Relaxed structures: Al3PAs2

In Al3PAs2, every P atom was replaced by N or Sb. Each began in the structure of Al3PAs2, and the atoms and the lattice relaxed within its symmetry.

Al3NAs2 (P3m1), unstable to distortion according to a learned potential, relaxed in PBEsol (VASP):
{"group": "P3m1", "cell": {"a": 3.708, "c": 9.244}, "sites": [["Al", "1a", 0, 0, 0.9643], ["Al", "1b", "1/3", "2/3", 0.7099], ["Al", "1c", "2/3", "1/3", 0.3355], ["As", "1a", 0, 0, 0.2277], ["As", "1c", "2/3", "1/3", 0.5985], ["N", "1b", "1/3", "2/3", 0.914]]}
